Relaxed structures: HfTa2Al2

Films of HfTa2Al2 were cut with (100) or (101) faces. Each has the bulk's composition, and bare surfaces. Indices refer to the conventional cell of the ordered crystal (P4/mbm). The in-plane lattice was held at the bulk's, and all atoms relaxed.

HfTa2Al2 (P4/mbm), relaxed in PBEsol:
{"group": "P4/mbm", "cell": {"a": 7.133, "c": 3.411}, "sites": [["Al", "4g", 0.1235, 0.3765, 0], ["Hf", "2a", 0, 0, 0], ["Ta", "4h", 0.1739, 0.6739, 0.5]]}

The (100) surface of HfTa2Al2 (P4/mbm), 10.7 Å film, relaxed in r2SCAN:
15
Lattice="7.1717 0 0 0 3.4238 0 0 0 22.615" pbc="T T F"
Al 0.791 0 6.719
Ta 5.803 1.712 6.675
Hf 3.652 0 7.735
Al 6.309 0 8.661
Ta 1.231 1.712 8.918
Ta 4.817 1.712 10.057
Al 2.684 0 10.416
Hf 0 0 11.307
Al 4.487 0 12.199
Ta 2.354 1.712 12.558
Ta 5.941 1.712 13.697
Al 0.862 0 13.954
Hf 3.52 0 14.88
Al 6.38 0 15.895
Ta 1.368 1.712 15.94

The (100) surface of HfTa2Al2 (P4/mbm), 10.7 Å film, relaxed in PBEsol:
15
Lattice="7.1334 0 0 0 3.4112 0 0 0 22.615" pbc="T T F"
Al 0.783 0 6.714
Ta 5.74 1.706 6.704
Hf 3.618 0 7.765
Al 6.28 0 8.673
Ta 1.234 1.706 8.924
Ta 4.792 1.706 10.06
Al 2.666 0 10.423
Hf 0 0 11.307
Al 4.467 0 12.192
Ta 2.341 1.706 12.555
Ta 5.899 1.706 13.691
Al 0.854 0 13.942
Hf 3.516 0 14.85
Al 6.351 0 15.901
Ta 1.394 1.706 15.911

The (101) surface of HfTa2Al2 (P4/mbm), 10.8 Å film, relaxed in r2SCAN:
35
Lattice="7.1717 0 0 0 7.947 0 0 0 23.3016" pbc="T T F"
Ta 4.881 6.58 6.844
Al 0.821 1.96 6.885
Hf 3.538 3.15 7.155
Al 6.289 3.981 7.294
Ta 2.846 0.324 7.633
Al 2.645 5.686 8.032
Ta 5.598 1.181 8.071
Hf 7.103 6.448 8.562
Ta 1.312 3.677 9.159
Al 4.479 7.118 9.39
Al 0.91 0.974 9.486
Ta 4.651 4.468 9.506
Hf 3.564 1.731 10.197
Al 6.259 2.597 10.337
Ta 2.145 6.794 10.65
Ta 6.145 0.049 11.248
Al 2.682 4.128 11.429
Hf 0 4.99 11.651
Al 4.489 5.852 11.873
Ta 1.027 1.984 12.054
Ta 5.026 3.186 12.652
Al 0.913 7.383 12.965
Hf 3.608 0.302 13.105
Al 6.262 1.059 13.815
Ta 2.52 5.511 13.796
Al 2.693 2.861 13.911
Ta 5.859 6.302 14.142
Hf 0.069 3.531 14.74
Ta 1.574 0.852 15.231
Al 4.526 4.293 15.27
Ta 4.326 1.709 15.669
Al 0.882 5.999 16.007
Hf 3.634 6.83 16.146
Al 6.351 0.073 16.417
Ta 2.291 3.4 16.457

The (101) surface of HfTa2Al2 (P4/mbm), 10.8 Å film, relaxed in PBEsol:
35
Lattice="7.1334 0 0 0 7.9071 0 0 0 23.3016" pbc="T T F"
Al 0.805 1.925 6.886
Ta 4.861 6.542 6.889
Hf 3.513 3.125 7.184
Al 6.268 3.952 7.339
Ta 2.844 0.328 7.647
Al 2.599 5.662 8.015
Ta 5.552 1.164 8.091
Hf 7.059 6.42 8.589
Ta 1.323 3.657 9.182
Al 4.447 7.08 9.426
Al 0.909 0.967 9.488
Ta 4.581 4.435 9.491
Hf 3.538 1.724 10.211
Al 6.219 2.596 10.327
Ta 2.114 6.75 10.654
Ta 6.125 0.056 11.255
Al 2.661 4.103 11.449
Hf 0 4.965 11.651
Al 4.473 5.827 11.852
Ta 1.008 1.967 12.046
Ta 5.02 3.18 12.647
Al 0.915 7.333 12.975
Hf 3.596 0.299 13.09
Al 6.224 1.056 13.814
Ta 2.552 5.494 13.811
Al 2.686 2.849 13.875
Ta 5.81 6.272 14.12
Hf 0.075 3.509 14.713
Ta 1.581 0.859 15.21
Al 4.535 4.268 15.287
Ta 4.289 1.694 15.654
Al 0.865 5.977 15.963
Hf 3.621 6.805 16.118
Al 6.329 0.097 16.415
Ta 2.272 3.387 16.413
